NiPtAg2Cu4 (P4/mmm)

This crystal was modelled from PtAgCu2 (P4/mmm; itself made from PtCu3 by substitution) by making a 1 + 1 superlattice of Pt and Ni (001) planes.

We optimised the atoms and lattice with plane-wave PBEsol, keeping the symmetry. For comparison we relaxed it with the machine-learned potential SevenNet-0.

Computing times, on virtual CPUs of a shared Intel Xeon (Granite Rapids) server
Method | k-points | One run
PBEsol | 9×9×7 | 67 s on 1 CPU
r2SCAN | 9×9×7 | 1.9 min on 1 CPU
SevenNet-0 | n/a | under 1 s on 1 CPU
One run is the wall time to compute the 8-atom cell from scratch, at fixed geometry with those k-points, plus any analysis of its bands, orbitals and charges, which differs between methods.

A machine-learned potential finds that this structure, once disturbed, distorts and gains at least 15 meV per atom. The density of states is a broadened average over interpolated bands, and can be 20% or more from the value at the Fermi level itself. The properties listed below are for a state with no moment on Ni.

The crystal is tetragonal (P4/mmm). Its primitive cell in extended XYZ format, in Å:
8
Lattice="4.2828 0 0 0 4.2828 0 0 0 5.6628" pbc="T T T"
Cu 2.141 0 1.361
Cu 2.141 0 4.302
Cu 0 2.141 1.361
Cu 0 2.141 4.302
Ag 2.141 2.141 0
Ag 2.141 2.141 2.831
Ni 0 0 0
Pt 0 0 2.831

Property | PBEsol | SevenNet-0
Formation energy (eV/atom) | 0.049 | 0.060
Volume per atom (Å³) | 12.98 | 13.69
Density of states within 0.4 eV of E_F (states/eV per atom) | 0.41 | n/a

It has no band gap in PBEsol.

At 0 K, SevenNet-0 finds it unstable, with imaginary vibration at the zone centre (down to 46i cm⁻¹). In PBEsol it is unstable against its elements.